Relaxed structures: TaCo2Al

Biaxial strain was applied to TaCo2Al in the (001) plane. Positive strain is tensile. The atoms and the rest of the lattice relaxed, so that the only stress is the imposed one.

TaCo2Al (Fm-3m), -1% biaxial strain in the (001) plane, spin-polarized, relaxed in PBEsol (GPAW):
{"group": "I4/mmm", "cell": {"a": 4.13, "c": 5.964}, "sites": [["Al", "2b", 0, 0, 0.5], ["Co", "4d", 0, 0.5, 0.25], ["Ta", "2a", 0, 0, 0]]}

TaCo2Al (Fm-3m), -1% biaxial strain in the (001) plane, spin-polarized, relaxed in r2SCAN (VASP):
{"group": "I4/mmm", "cell": {"a": 4.145, "c": 5.977}, "sites": [["Al", "2b", 0, 0, 0.5], ["Co", "4d", 0, 0.5, 0.25], ["Ta", "2a", 0, 0, 0]]}

TaCo2Al (Fm-3m), -0.5% biaxial strain in the (001) plane, spin-polarized, relaxed in PBEsol (GPAW):
{"group": "I4/mmm", "cell": {"a": 4.151, "c": 5.931}, "sites": [["Al", "2b", 0, 0, 0.5], ["Co", "4d", 0, 0.5, 0.25], ["Ta", "2a", 0, 0, 0]]}

TaCo2Al (Fm-3m), -0.5% biaxial strain in the (001) plane, spin-polarized, relaxed in r2SCAN (VASP):
{"group": "I4/mmm", "cell": {"a": 4.166, "c": 5.948}, "sites": [["Al", "2b", 0, 0, 0.5], ["Co", "4d", 0, 0.5, 0.25], ["Ta", "2a", 0, 0, 0]]}

TaCo2Al (Fm-3m), +0.5% biaxial strain in the (001) plane, spin-polarized, relaxed in PBEsol (GPAW):
{"group": "I4/mmm", "cell": {"a": 4.192, "c": 5.87}, "sites": [["Al", "2b", 0, 0, 0.5], ["Co", "4d", 0, 0.5, 0.25], ["Ta", "2a", 0, 0, 0]]}

TaCo2Al (Fm-3m), +0.5% biaxial strain in the (001) plane, spin-polarized, relaxed in r2SCAN (VASP):
{"group": "I4/mmm", "cell": {"a": 4.208, "c": 5.895}, "sites": [["Al", "2b", 0, 0, 0.5], ["Co", "4d", 0, 0.5, 0.25], ["Ta", "2a", 0, 0, 0]]}

TaCo2Al (Fm-3m), +1% biaxial strain in the (001) plane, spin-polarized, relaxed in PBEsol (GPAW):
{"group": "I4/mmm", "cell": {"a": 4.213, "c": 5.841}, "sites": [["Al", "2b", 0, 0, 0.5], ["Co", "4d", 0, 0.5, 0.25], ["Ta", "2a", 0, 0, 0]]}

TaCo2Al (Fm-3m), +1% biaxial strain in the (001) plane, spin-polarized, relaxed in r2SCAN (VASP):
{"group": "I4/mmm", "cell": {"a": 4.229, "c": 5.869}, "sites": [["Al", "2b", 0, 0, 0.5], ["Co", "4d", 0, 0.5, 0.25], ["Ta", "2a", 0, 0, 0]]}

TaCo2Al (Fm-3m), +1% biaxial strain in the (001) plane, other dimensions held, spin-polarized, relaxed in PBEsol (GPAW):
{"group": "I4/mmm", "cell": {"a": 4.213, "c": 5.899}, "sites": [["Al", "2b", 0, 0, 0.5], ["Co", "4d", 0, 0.5, 0.25], ["Ta", "2a", 0, 0, 0]]}

TaCo2Al (Fm-3m), +1% biaxial strain in the (001) plane, other dimensions held, spin-polarized, relaxed in r2SCAN (VASP):
{"group": "I4/mmm", "cell": {"a": 4.229, "c": 5.921}, "sites": [["Al", "2b", 0, 0, 0.5], ["Co", "4d", 0, 0.5, 0.25], ["Ta", "2a", 0, 0, 0]]}
